Computed properties of SnPt3S6Se2 (P3m1)

The starting structure is that of PtS2 (P-3m1), with 1/4 of the S replaced by Se and 1/4 of the Pt replaced by Sn in one ordered arrangement.

How was it computed?
We optimised the atoms and lattice with plane-wave PBE+D3(BJ) in VASP, keeping the symmetry.

Computing times, on virtual CPUs of a shared server
Method | k-points | One run
PBE+D3(BJ) (VASP) | 10×10×2 | 2.4 min on 4 CPUs
One run is the wall time to compute the 12-atom cell from scratch, at fixed geometry with those k-points, plus any analysis of its bands, orbitals and charges, which differs between methods.

The formation energy's elemental references include the S8 molecule.

Where are the atoms?
The crystal is trigonal (P3m1). Its primitive cell in extended XYZ format, in Å:
12
Lattice="1.8237 3.1587 0 -3.6473 0 0 0 0 20.0596" pbc="T T T"
S 0 2.106 1.409
S 0 2.106 6.229
S -1.824 1.053 13.593
S 0 2.106 11.02
S -1.824 1.053 19.123
S 0 2.106 16.565
Se -1.824 1.053 3.709
Se -1.824 1.053 8.506
Sn 0 0 15.072
Pt 0 0 0.243
Pt 0 0 5.035
Pt 0 0 9.824

Sn has 6 S at 2.57 to 2.58 Å.

What does the calculation predict?
Method | Formation energy (eV/atom) | Volume per atom (Å³)
PBE+D3(BJ) | −0.442 | 19.26

It has no band gap in PBE+D3(BJ). The tight-binding model GFN1-xTB disagrees on the volume per atom, giving 17.00 Å³.